Relaxed structures: Sc2Rh4ZnSn

Films of Sc2Rh4ZnSn with (10-10) faces were cut to different thicknesses. Each has the bulk's composition, and bare surfaces. Indices refer to the conventional cell of the ordered crystal (R-3m). On the cubic axes of the simpler crystal in which Zn and Sn aren't told apart, (10-10) is of the type {211}. The in-plane lattice was held at the bulk's, and all atoms relaxed.

The (10-10) surface of Sc2Rh4ZnSn (R-3m), 3.8 Å film, relaxed in r2SCAN:
24
Lattice="21.7996 0 0 0 4.4444 0 0 0 15.5509" pbc="T T F"
Sn 18.149 2.222 6.327
Sc 1.68 2.222 6.454
Sc 12.653 2.222 6.484
Zn 7.288 2.222 6.591
Rh 10.078 2.222 6.715
Rh 20.825 2.222 6.665
Rh 4.786 2.222 6.868
Rh 15.578 2.222 6.866
Rh 17.192 0 7.673
Rh 0.853 0 7.756
Sn 3.633 0 7.775
Rh 6.413 0 7.794
Sc 9.112 0 7.791
Zn 14.533 0 7.775
Sc 19.954 0 7.759
Rh 11.874 0 7.878
Rh 2.48 2.222 8.683
Rh 13.488 2.222 8.685
Rh 18.989 2.222 8.836
Rh 8.241 2.222 8.886
Zn 21.778 2.222 8.96
Sc 5.586 2.222 9.096
Sc 16.413 2.222 9.067
Sn 10.917 2.222 9.224

The (10-10) surface of Sc2Rh4ZnSn (R-3m), 3.8 Å film, relaxed in PBEsol:
24
Lattice="21.6699 0 0 0 4.4183 0 0 0 15.5509" pbc="T T F"
Sn 18.041 2.209 6.32
Sc 1.655 2.209 6.437
Sc 12.599 2.209 6.469
Zn 7.252 2.209 6.561
Rh 10.047 2.209 6.729
Rh 20.705 2.209 6.701
Rh 4.769 2.209 6.891
Rh 15.488 2.209 6.873
Rh 0.841 0 7.738
Rh 17.091 0 7.693
Sn 3.612 0 7.775
Rh 6.383 0 7.813
Sc 9.06 0 7.767
Zn 14.447 0 7.775
Sc 19.833 0 7.784
Rh 11.802 0 7.858
Rh 2.454 2.209 8.66
Rh 13.405 2.209 8.677
Rh 18.846 2.209 8.822
Rh 8.188 2.209 8.85
Zn 21.641 2.209 8.99
Sc 5.569 2.209 9.114
Sc 16.295 2.209 9.081
Sn 10.852 2.209 9.231

The (10-10) surface of Sc2Rh4ZnSn (R-3m), 3.8 Å film, relaxed in r2SCAN+rVV10:
24
Lattice="21.7218 0 0 0 4.4289 0 0 0 15.5509" pbc="T T F"
Sn 18.086 2.214 6.318
Sc 1.686 2.214 6.447
Sc 12.625 2.214 6.485
Zn 7.269 2.214 6.588
Rh 10.05 2.214 6.724
Rh 20.758 2.214 6.665
Rh 4.771 2.214 6.865
Rh 15.521 2.214 6.855
Rh 17.129 0 7.667
Rh 0.851 0 7.755
Sn 3.62 0 7.775
Rh 6.39 0 7.795
Sc 9.08 0 7.794
Zn 14.481 0 7.775
Sc 19.882 0 7.757
Rh 11.833 0 7.884
Rh 2.469 2.214 8.686
Rh 13.442 2.214 8.696
Rh 18.913 2.214 8.827
Rh 8.204 2.214 8.886
Zn 21.694 2.214 8.963
Sc 5.554 2.214 9.104
Sc 16.337 2.214 9.066
Sn 10.876 2.214 9.233

The (10-10) surface of Sc2Rh4ZnSn (R-3m), 5.1 Å film, relaxed in r2SCAN:
32
Lattice="21.7996 0 0 0 4.4444 0 0 0 16.8263" pbc="T T F"
Sc 1.763 2.222 6.499
Sn 18.165 2.222 6.473
Rh 4.765 2.222 6.662
Zn 7.325 2.222 6.698
Sc 12.826 2.222 6.68
Rh 20.956 2.222 6.664
Rh 10.194 2.222 6.809
Rh 15.567 2.222 6.939
Sn 3.691 0 7.456
Sc 19.983 0 7.539
Rh 0.964 0 7.742
Rh 6.416 0 7.72
Sc 9.111 0 7.739
Zn 14.571 0 7.744
Rh 17.236 0 7.754
Rh 11.936 0 7.904
Rh 2.597 2.222 8.923
Sc 5.422 2.222 9.087
Rh 8.117 2.222 9.107
Rh 13.569 2.222 9.084
Rh 19.096 2.222 9.072
Zn 21.761 2.222 9.082
Sc 16.35 2.222 9.287
Sn 10.842 2.222 9.37
Rh 20.766 0 9.888
Rh 4.339 0 10.017
Sc 1.707 0 10.146
Zn 7.208 0 10.128
Rh 9.768 0 10.165
Rh 15.377 0 10.163
Sc 12.77 0 10.327
Sn 18.168 0 10.353

The (10-10) surface of Sc2Rh4ZnSn (R-3m), 5.1 Å film, relaxed in PBEsol:
32
Lattice="21.6699 0 0 0 4.4183 0 0 0 16.8263" pbc="T T F"
Sc 1.742 2.209 6.5
Sn 18.056 2.209 6.484
Rh 4.748 2.209 6.684
Zn 7.293 2.209 6.694
Sc 12.745 2.209 6.677
Rh 20.838 2.209 6.727
Rh 10.149 2.209 6.843
Rh 15.472 2.209 6.965
Sn 3.652 0 7.439
Sc 19.835 0 7.525
Rh 6.361 0 7.724
Sc 9.036 0 7.727
Zn 14.451 0 7.708
Rh 0.948 0 7.75
Rh 17.105 0 7.751
Rh 11.846 0 7.918
Rh 2.6 2.209 8.909
Sc 5.411 2.209 9.1
Rh 8.085 2.209 9.102
Rh 13.498 2.209 9.076
Rh 19.011 2.209 9.075
Zn 21.666 2.209 9.118
Sc 16.282 2.209 9.302
Sn 10.794 2.209 9.387
Rh 20.645 0 9.861
Rh 4.298 0 9.984
Sc 1.702 0 10.149
Zn 7.153 0 10.132
Rh 9.699 0 10.143
Rh 15.279 0 10.099
Sc 12.704 0 10.327
Sn 18.06 0 10.342

The (10-10) surface of Sc2Rh4ZnSn (R-3m), 5.1 Å film, relaxed in r2SCAN+rVV10:
32
Lattice="21.7218 0 0 0 4.4289 0 0 0 16.8263" pbc="T T F"
Sc 1.765 2.214 6.49
Sn 18.099 2.214 6.473
Rh 4.751 2.214 6.659
Zn 7.307 2.214 6.694
Sc 12.783 2.214 6.671
Rh 20.883 2.214 6.67
Rh 10.152 2.214 6.808
Rh 15.507 2.214 6.942
Sn 3.677 0 7.461
Sc 19.909 0 7.536
Rh 0.961 0 7.745
Rh 6.393 0 7.72
Sc 9.076 0 7.738
Zn 14.512 0 7.745
Rh 17.171 0 7.759
Rh 11.888 0 7.908
Rh 2.593 2.214 8.919
Sc 5.405 2.214 9.088
Rh 8.088 2.214 9.106
Rh 13.52 2.214 9.082
Rh 19.032 2.214 9.067
Zn 21.691 2.214 9.081
Sc 16.294 2.214 9.29
Sn 10.804 2.214 9.365
Rh 20.696 0 9.884
Rh 4.329 0 10.018
Zn 7.174 0 10.132
Sc 1.698 0 10.155
Rh 9.73 0 10.168
Rh 15.32 0 10.156
Sc 12.716 0 10.336
Sn 18.104 0 10.353

The (10-10) surface of Sc2Rh4ZnSn (R-3m), 6.4 Å film, relaxed in r2SCAN:
40
Lattice="21.7996 0 0 0 4.4444 0 0 0 18.1018" pbc="T T F"
Sn 18.169 2.222 6.396
Sc 1.818 2.222 6.604
Zn 7.29 2.222 6.578
Sc 12.887 2.222 6.591
Rh 4.654 2.222 6.678
Rh 9.973 2.222 6.652
Rh 20.853 2.222 6.732
Rh 15.547 2.222 6.769
Sn 3.712 0 7.69
Rh 6.463 0 7.713
Sc 9.088 0 7.675
Rh 17.275 0 7.719
Sc 20.004 0 7.673
Rh 0.979 0 7.84
Rh 11.924 0 7.778
Zn 14.59 0 7.789
Rh 2.7 2.222 9.035
Sc 5.502 2.222 9.012
Rh 13.62 2.222 9.024
Zn 0 2.222 9.051
Rh 8.179 2.222 9.078
Sn 10.9 2.222 9.051
Sc 16.298 2.222 9.09
Rh 19.099 2.222 9.067
Zn 7.209 0 10.313
Rh 9.875 0 10.324
Rh 20.821 0 10.261
Sc 1.796 0 10.429
Rh 4.524 0 10.383
Sc 12.711 0 10.427
Rh 15.337 0 10.389
Sn 18.088 0 10.411
Rh 6.253 2.222 11.333
Rh 0.947 2.222 11.37
Rh 11.827 2.222 11.449
Rh 17.146 2.222 11.423
Sc 8.912 2.222 11.511
Zn 14.509 2.222 11.523
Sc 19.982 2.222 11.498
Sn 3.631 2.222 11.705

The (10-10) surface of Sc2Rh4ZnSn (R-3m), 6.4 Å film, relaxed in PBEsol:
40
Lattice="21.6699 0 0 0 4.4183 0 0 0 18.1018" pbc="T T F"
Sn 18.065 2.209 6.411
Sc 1.802 2.209 6.604
Zn 7.254 2.209 6.581
Sc 12.811 2.209 6.595
Rh 4.634 2.209 6.686
Rh 9.934 2.209 6.66
Rh 20.741 2.209 6.745
Rh 15.454 2.209 6.785
Sn 3.684 0 7.697
Rh 6.415 0 7.714
Sc 9.028 0 7.678
Rh 17.162 0 7.728
Sc 19.881 0 7.681
Rh 0.963 0 7.843
Rh 11.846 0 7.779
Zn 14.498 0 7.801
Rh 2.678 2.209 9.03
Sc 5.467 2.209 9.007
Rh 13.538 2.209 9.026
Zn 0 2.209 9.051
Rh 8.132 2.209 9.075
Sn 10.835 2.209 9.051
Sc 16.202 2.209 9.095
Rh 18.992 2.209 9.072
Zn 7.172 0 10.301
Rh 9.824 0 10.323
Rh 20.707 0 10.259
Sc 1.789 0 10.421
Rh 4.508 0 10.374
Sc 12.641 0 10.424
Rh 15.255 0 10.388
Sn 17.986 0 10.404
Rh 6.216 2.209 11.317
Rh 0.929 2.209 11.357
Rh 11.736 2.209 11.441
Rh 17.036 2.209 11.416
Sc 8.859 2.209 11.507
Zn 14.416 2.209 11.521
Sc 19.868 2.209 11.498
Sn 3.605 2.209 11.69

The (10-10) surface of Sc2Rh4ZnSn (R-3m), 6.4 Å film, relaxed in r2SCAN+rVV10:
40
Lattice="21.7218 0 0 0 4.4289 0 0 0 18.1018" pbc="T T F"
Sn 18.105 2.214 6.397
Sc 1.812 2.214 6.597
Zn 7.266 2.214 6.581
Sc 12.84 2.214 6.584
Rh 4.638 2.214 6.679
Rh 9.945 2.214 6.652
Rh 20.786 2.214 6.733
Rh 15.489 2.214 6.772
Sn 3.695 0 7.697
Rh 6.436 0 7.717
Sc 9.056 0 7.676
Rh 17.21 0 7.724
Sc 19.932 0 7.673
Rh 0.972 0 7.846
Rh 11.878 0 7.78
Zn 14.535 0 7.796
Rh 2.691 2.214 9.037
Sc 5.481 2.214 9.012
Rh 13.571 2.214 9.025
Zn 0 2.214 9.051
Rh 8.151 2.214 9.077
Sn 10.861 2.214 9.051
Sc 16.24 2.214 9.09
Rh 19.031 2.214 9.065
Zn 7.187 0 10.306
Rh 9.843 0 10.322
Rh 20.75 0 10.256
Sc 1.79 0 10.429
Rh 4.512 0 10.378
Sc 12.666 0 10.426
Rh 15.286 0 10.385
Sn 18.026 0 10.405
Rh 6.232 2.214 11.33
Rh 0.936 2.214 11.368
Rh 17.083 2.214 11.423
Sc 8.882 2.214 11.517
Rh 11.777 2.214 11.45
Zn 14.455 2.214 11.52
Sc 19.91 2.214 11.504
Sn 3.616 2.214 11.705
